Ta4Mo3W (P4/mmm)

This crystal was built from Ta4Nb3W (P4/mmm) by replacing Nb by Mo.

How was it computed?
Structure relaxed by r2SCAN in the program VASP. Relaxed separately: PBEsol (VASP) and the machine-learned potential PET-OMAD-S.

Computing times, on virtual CPUs of a shared Intel Xeon server
Method | k-points | One run
r2SCAN (VASP) | 12×12×3 | not given
r2SCAN (GPAW) | 12×12×3 | 3.1 min on 8 CPUs
PBEsol (VASP) | 12×12×3 | not given
r2SCAN-L (VASP) | 12×12×3 | not given
PET-OMAD-S | n/a | under 1 s on 1 CPU
PBEsol+DMFT (w2dynamics) | 12×12×4 | not given
One run is the wall time to compute the 8-atom cell from scratch, at fixed geometry with those k-points, plus any analysis of its bands, orbitals and charges, which differs between methods. DMFT's k-points and times are for primitive cells, which can have fewer atoms, and one run covers its bands and all the iterations of its loop.

The density of states is a broadened average over interpolated bands, and can be 20% or more from the value at the Fermi level itself.

What does the calculation predict?
Method | Formation energy (eV/atom) | Volume per atom (Å³) | Bulk modulus (GPa) | Density of states at E_F (states/eV per atom)
r2SCAN | −0.169 | 16.72 | n/a | 0.70
PBEsol | −0.168 | 16.37 | n/a | 0.64
PET-OMAD-S | −0.147 | 16.36 | 219 | n/a

It has no band gap in r2SCAN, and the states at the Fermi level are mainly Mo d and Ta d. Dynamical mean-field theory (PBEsol+DMFT in w2dynamics; U = 3.2 eV and J = 0.53 eV on Mo d) describes the paramagnet at 600 K. Such results depend on U and J. The paramagnet is a Fermi liquid. It has a mass enhancement of 1.0 and no large unscreened d moment.

What is known of its stability?
At 0 K, PET-OMAD-S finds no imaginary vibration in a supercell of 32 atoms.

Where are the atoms?
The crystal is tetragonal, P4/mmm (No. 123), with a = 3.221 Å, c = 12.893 Å. Its sites are Mo 1c (1/2, 1/2, 0), 2h (1/2, 1/2, 0.2498); Ta 2g (0, 0, 0.1248), 2g (0, 0, 0.3741); W 1d (1/2, 1/2, 1/2).